CrNi3Mo4B4 (Aem2)

This crystal was derived from Mo2B (I4/mcm) by making a 2 + 2 superlattice of Mo and Cr (001) planes, then replacing 75% of the Cr by Ni in an ordered pattern.

Structure relaxed by r2SCAN in our DFT code. Also run on that structure: the hybrid HSE06 (our DFT code). Relaxed separately: PBEsol (our DFT code).

Computing times, on virtual CPUs of a shared AMD EPYC server
Method | k-points | One run
r2SCAN (our DFT code) | 6×6×4 | 2.6 min on 2 CPUs
r2SCAN (VASP) | 6×6×4 | not given
PBEsol (our DFT code) | 6×6×4 | 2.9 min on 1 CPU
r2SCAN (our DFT code, second run) | 6×6×4 | 2.2 min on 2 CPUs
HISS (our DFT code) | 6×6×4 | 3.7 min on 12 CPUs
HSE06 (our DFT code) | 6×6×4 | 2.6 min on 12 CPUs
One run is the wall time to compute the 24-atom cell from scratch, at fixed geometry with those k-points, plus any analysis of its bands, orbitals and charges, which differs between methods.

The properties listed below are for a state with no moment on Cr or Ni. HSE06 tends to make a metal's bands too wide and its moments too large, so a GGA is often nearer to measurement. The density of states is a broadened average over interpolated bands, and can be 20% or more from the value at the Fermi level itself.

data_CrNi3Mo4B4
_symmetry_space_group_name_H-M 'Aem2'
_symmetry_Int_Tables_number 39
_cell_length_a 8.946
_cell_length_b 7.52
_cell_length_c 7.501
_cell_angle_alpha 90
_cell_angle_beta 90
_cell_angle_gamma 90
loop_
_atom_site_label
_atom_site_fract_x
_atom_site_fract_y
_atom_site_fract_z
B1 0 0 0.4982
B2 0.5 0 0.0002
B3 0.2069 0.003 0.0003
Ni1 0.1119 0.25 0.087
Mo1 0.639 0.25 0.0823
Cr1 0.1209 0.25 0.4111
Mo2 0.6381 0.25 0.421
Ni2 0.1142 0.0861 0.7481
Mo3 0.3625 0.079 0.2517

Property | r2SCAN | HSE06 | PBEsol
Formation energy (eV/atom) | −0.196 | n/a | −0.271
Volume per atom (Å³) | 10.51 | n/a | 10.38
Density of states within 0.4 eV of E_F (states/eV per atom) | 0.65 | 0.44 | 0.69

It has no band gap in r2SCAN, and the states at the Fermi level are mainly Mo d and Ni d. It has none in HISS or HSE06 either.

At 0 K, the machine-learned potential PET-OMat-S finds no imaginary vibration at the zone centre. Its r2SCAN energy of mixing from CrMoB and NiMoB in the P4/nbm structure is +11 meV/atom.